Crystal record: CaLa2AgAl3Ge2 (Amm2)

CaLa2AgAl3Ge2 was modelled from CaLa2PtAl3Ge2 (Amm2) by replacing Pt by Ag.

Method
Our DFT code relaxed the cell in r2SCAN, with our DFT code's soft PAW datasets, plane waves to 500 eV, Gaussian smearing of 0.1 eV. A copy was also relaxed with the hybrid HSE06 (our DFT code).

Computing times, on virtual CPUs of a shared AMD EPYC server
Method | k-points | One run
r2SCAN (our DFT code) | 8×5×5 | 96 s on 1 CPU
MS-PBEl (VASP) | 8×5×5 | not given
r2SCAN+SOC (our DFT code) | 8×5×5 | 3.1 min on 16 CPUs
HSE06 (our DFT code) | 8×5×5 | 71 s on 6 CPUs
One run is the wall time to compute the 9-atom cell from scratch, at fixed geometry with those k-points, plus any analysis of its bands, orbitals and charges, which differs between methods.

The resistivity is only the part that phonons cause in a perfect, ordered crystal, by the Boltzmann equation with harmonic phonons and no thermal expansion. In tests, half of 74 compounds measured 1.1 to 2 times r2SCAN's value, or 1.2 to 2.1 times PBEsol's, in part from their defects. A quarter measured more, carbides often several times as much, and a few about a third less than was computed. With a mean free path under about 3 nm a real metal's resistivity begins to saturate. That is left out, and may be why PBEsol puts titanium's and vanadium's about 25% high. Vanadium's is 60% high in r2SCAN, which makes its coupling too strong. The mean over directions is the inverse of the mean conductivity, and is near a polycrystal's value. HSE06 tends to make a metal's bands too wide and its moments too large, so a GGA is often nearer to measurement.

Structure
The crystal is orthorhombic (Amm2). Its primitive cell in JSON:
{"lattice_angstrom": [[4.4768, 0.0, 0.0], [0.0, 6.1882, 3.6908], [0.0, -6.1882, 3.6908]], "species": ["Al", "Al", "Al", "Ca", "Ge", "Ge", "La", "La", "Ag"], "fractional": [[0.5, 0.3586, 0.3586], [0.5, 0.812, 0.5736], [0.5, 0.5736, 0.812], [0.0, 0.0054, 0.0054], [0.5, 0.2502, 0.9196], [0.5, 0.9196, 0.2502], [0.0, 0.5832, 0.1665], [0.0, 0.1665, 0.5832], [0.0, 0.6097, 0.6097]]}

Properties
Property | r2SCAN | HSE06
Formation energy (eV/atom) | −0.608 | −0.614
Volume per atom (Å³) | 22.72 | 22.73
Resistivity from phonons at 300 K (mean over directions), in μΩ cm | 138 | n/a

It has no band gap in r2SCAN. It has none in HSE06 either. PBEsol in our DFT code disagrees on the resistivity from phonons at 300 K (mean over directions), giving 88 μΩ cm. PBEsol in the program GPAW has no result, as it didn't converge within the allowed steps.

Stability
At 0 K, r2SCAN finds no imaginary vibration in a supercell of 108 atoms.